Crystal record: Zr2Cu2SnSiP2 (P-4m2)

Zr2Cu2SnSiP2 was modelled from Hf2Cu2GeSiAs2 (P-4m2) by replacing Ge by Sn, then replacing As by P, then replacing Hf by Zr.

The geometry is from r2SCAN (our DFT code, 500 eV cutoff) under symmetry constraints. Values from PBEsol (our DFT code) and the machine-learned potential PET-MAD-S 1.6 follow a separate relaxation.

Computing times, on virtual CPUs of a shared AMD EPYC server
Method | k-points | One run
r2SCAN (our DFT code) | 11×11×4 | 71 s on 1 CPU
r2SCAN (VASP) | 11×11×4 | not given
PBEsol (our DFT code) | 11×11×4 | 57 s on 1 CPU
LAK (VASP) | 11×11×4 | not given
MS1 (VASP) | 11×11×4 | not given
HISS+SOC (our DFT code) | 6×6×3 | 2.8 min on 8 CPUs
HSE06 (our DFT code) | 10×10×4 | 74 s on 8 CPUs
PET-MAD-S 1.6 | n/a | under 1 s on 1 CPU
One run is the wall time to compute the 8-atom cell from scratch, at fixed geometry with those k-points, plus any analysis of its bands, orbitals and charges, which differs between methods.

The formation energy's elemental references include orthorhombic P. The density of states is a broadened average over interpolated bands, and can be 20% or more from the value at the Fermi level itself.

The crystal is tetragonal (P-4m2). Its primitive cell in POSCAR format:
Zr2Cu2SnSiP2
1.0
0 -3.6999 0
3.6999 0 0
0 0 9.5522
Si Cu Sn P Zr
1 2 1 2 2
Direct
0 0 0.5
0 0 0
0.5 0.5 0
0.5 0.5 0.5
0.5 0 0.8365
0 0.5 0.1635
0.5 0 0.2593
0 0.5 0.7407

At 0 K, PET-MAD-S 1.6 finds no imaginary vibration in a supercell of 32 atoms.

Method | Formation energy (eV/atom) | Volume per atom (Å³) | Bulk modulus (GPa) | Density of states within 0.4 eV of E_F (states/eV per atom)
r2SCAN | −0.660 | 16.35 | n/a | 0.18
PBEsol | −0.690 | 15.89 | n/a | 0.20
PET-MAD-S 1.6 | −0.673 | 16.37 | 126 | n/a

It has no band gap in r2SCAN. It has none in HSE06 either.